Relaxed structures: CdHgSe2

The amount of In in CdHgSe2 was varied, by putting it in place of one Hg atom in cells of 36 and 16 atoms. In each cell the atoms and the lattice relaxed.

In substituting for Hg in CdHgSe2 (P3m1), 11.1% In, relaxed in PBEsol (VASP):
{"group": "R3m", "cell": {"a": 13.039, "c": 21.176}, "sites": [["Cd", "9b", 0.109, 0.5545, 0.9984], ["Cd", "9b", 0.1101, 0.2201, 0.0002], ["Cd", "9b", 0.1109, 0.5554, 0.333], ["Hg", "3a", 0, 0, 0.5018], ["Hg", "3a", 0, 0, 0.8309], ["Hg", "18c", 0.0048, 0.3348, 0.5005], ["In", "3a", 0, 0, 0.1647], ["Se", "3a", 0, 0, 0.29], ["Se", "3a", 0, 0, 0.6271], ["Se", "3a", 0, 0, 0.9583], ["Se", "9b", 0.1099, 0.2198, 0.457], ["Se", "9b", 0.1106, 0.5553, 0.4581], ["Se", "9b", 0.1108, 0.2216, 0.1267], ["Se", "18c", 0.0002, 0.3324, 0.9599]]}

In substituting for Hg in CdHgSe2 (P3m1), 25% In, relaxed in PBEsol (VASP):
16
Lattice="-4.3761 -0.0045 -7.0187 4.3761 -0.0045 -7.0187 4.3761 -7.5887 -0.0047" pbc="T T T"
Se 2.181 -6.331 -11.389
Se 0 -2.546 -11.328
In 4.376 -7.59 -10.611
Hg 2.254 -3.783 -10.522
Se 4.376 -7.581 -7.929
Se 2.212 -3.798 -7.844
Cd 2.172 -6.322 -7.052
Cd 6.58 -6.322 -7.052
Cd 0 -2.549 -7.11
Cd 4.376 -2.53 -6.981
Se 2.195 -6.327 -4.37
Se 0 -2.517 -4.446
Hg 2.122 -3.779 -3.504
Hg 0 -0.052 -3.492
Se 2.164 -3.794 -0.825
Se 0 -0.015 -0.818
